Tetragonal ScZnAsO from first principles

This crystal was built from LaZnAsO (P4/nmm) by replacing La by Sc.

The geometry is from r2SCAN (our DFT code, 500 eV cutoff) under symmetry constraints. Single-point runs followed with the hybrid HSE06 (VASP). Values from PBEsol (our DFT code) follow a separate relaxation.

Computing times, on virtual CPUs of a shared AMD EPYC server
Method | k-points | One run
r2SCAN (our DFT code) | 7×7×3 | 17 s on 1 CPU
PBEsol (our DFT code) | 7×7×3 | 21 s on 1 CPU
MN12-L (VASP) | 7×7×3 | not given
LAK (VASP) | 7×7×3 | not given
DD-PBE0 (VASP) | 4×4×2 | not given
HSE06 (VASP) | 4×4×2 | not given
One run is the wall time to compute the 8-atom cell from scratch, at fixed geometry with those k-points, plus any analysis of its bands, orbitals and charges, which differs between methods. One run of DD-PBE0 (VASP) leaves out the run for its permittivity.

For the thermal conductivity, force constants were fitted to randomly displaced supercells, with k-meshes of their own, for the phonons' Boltzmann equation with three-phonon, four-phonon and isotope scattering. The crystal is perfect, ordered and at its 0 K volume, and conduction and scattering by electrons are left out. With r2SCAN or PBEsol, half of about 90 measured crystals came within a fifth and nine in ten within a factor of 2, not counting the softest and most anharmonic, for which no value is given. Heat that tunnels between modes is added, by Wigner's formula.

The crystal is tetragonal (P4/nmm). Its primitive cell in extended XYZ format, in Å:
8
Lattice="3.7862 0 0 0 3.7862 0 0 0 8.6526" pbc="T T T"
O 0 0 4.326
O 1.893 1.893 4.326
Zn 0 0 0
Zn 1.893 1.893 0
As 1.893 0 6.992
As 0 1.893 1.661
Sc 1.893 0 3.382
Sc 0 1.893 5.27

Band gap (eV): r2SCAN gives 0.73, HSE06 gives 1.15, PBEsol gives 0.50
Formation energy (eV/atom): r2SCAN gives −1.853, PBEsol gives −1.700
Volume per atom (Å³): r2SCAN gives 15.50, PBEsol gives 15.12
Mean lattice thermal conductivity at 300 K (W/(m K)): r2SCAN gives 3.02
Bulk modulus (GPa): PBEsol gives 89
Harmonic-mean electron mass (m_e): r2SCAN gives 1.610, PBEsol gives 1.826

In r2SCAN the gap is indirect; the valence edge is mainly As p; the conduction edge is mainly Sc d.

At 0 K, r2SCAN finds no imaginary vibration at the zone centre, though PBEsol finds a vibration that is very soft or unstable.